Relaxed structures from a DFT study of 2H-WSe2 (P63/mmc) with Nb on 4.17% of the W sites (6.7×10²⁰ cm⁻³); bulk layered crystal, periodic array of neutral dopants, at the undoped r2SCAN+rVV10 lattice

They can include metastable forms, forms that only their symmetry keeps from distorting, and reference structures, such as a clean host or a free molecule. Many lattices were held, and may come from another functional.

A doped cell (1 Nb, 48 Se and 23 W atoms), relaxed in r2SCAN+rVV10 on the undoped crystal's lattice:
72
Lattice="-9.9001 -5.7158 0 -9.9001 5.7158 0 0 0 -13.1509" pbc="T T T"
Se -11.543 -4.733 -11.548
Se -13.193 -1.901 -11.533
Se -9.893 -1.901 -11.533
Se -6.602 -1.916 -11.533
Se -18.149 0.944 -11.528
Se -14.851 0.942 -11.533
Se -8.235 0.941 -11.533
Se -4.937 0.943 -11.527
Se -11.543 0.954 -11.527
Se -13.224 3.787 -11.547
Se -9.862 3.787 -11.548
Se -6.584 3.8 -11.533
W -13.192 -3.8 -9.865
W -9.894 -3.8 -9.865
W -14.842 -0.959 -9.865
W -11.543 -0.951 -9.865
W -8.243 -0.959 -9.865
W -4.957 -0.968 -9.864
W -16.499 1.895 -9.865
W -13.207 1.892 -9.864
W -9.878 1.892 -9.864
W -6.586 1.895 -9.864
W -8.229 4.749 -9.865
Nb -11.543 4.758 -9.864
Se -11.543 -4.733 -8.182
Se -13.193 -1.901 -8.196
Se -9.893 -1.901 -8.196
Se -6.602 -1.916 -8.196
Se -18.149 0.944 -8.202
Se -14.851 0.942 -8.196
Se -8.234 0.941 -8.196
Se -4.937 0.943 -8.202
Se -11.543 0.954 -8.201
Se -13.224 3.787 -8.182
Se -9.861 3.787 -8.182
Se -6.584 3.8 -8.197
Se -9.9 -3.811 -4.958
Se -6.6 -3.81 -4.958
Se -14.85 -0.952 -4.957
Se -11.55 -0.953 -4.958
Se -8.25 -0.952 -4.957
Se -4.95 -0.952 -4.958
Se -1.65 -0.952 -4.959
Se -13.2 1.906 -4.958
Se -9.9 1.906 -4.958
Se -6.6 1.906 -4.958
Se -3.3 1.905 -4.958
Se -8.25 4.763 -4.958
W -8.25 -4.763 -3.289
W -13.2 -1.905 -3.289
W -9.9 -1.906 -3.289
W -6.6 -1.905 -3.289
W -3.3 -1.905 -3.289
W -14.85 0.953 -3.289
W -11.55 0.953 -3.289
W -8.25 0.953 -3.289
W -4.95 0.953 -3.289
W -1.65 0.952 -3.289
W -9.9 3.811 -3.29
W -6.601 3.811 -3.289
Se -9.9 -3.811 -1.621
Se -6.6 -3.81 -1.621
Se -14.85 -0.952 -1.621
Se -11.55 -0.953 -1.621
Se -8.25 -0.953 -1.621
Se -4.95 -0.952 -1.621
Se -1.65 -0.952 -1.62
Se -13.2 1.906 -1.621
Se -9.9 1.906 -1.621
Se -6.6 1.906 -1.621
Se -3.3 1.905 -1.621
Se -8.251 4.764 -1.621
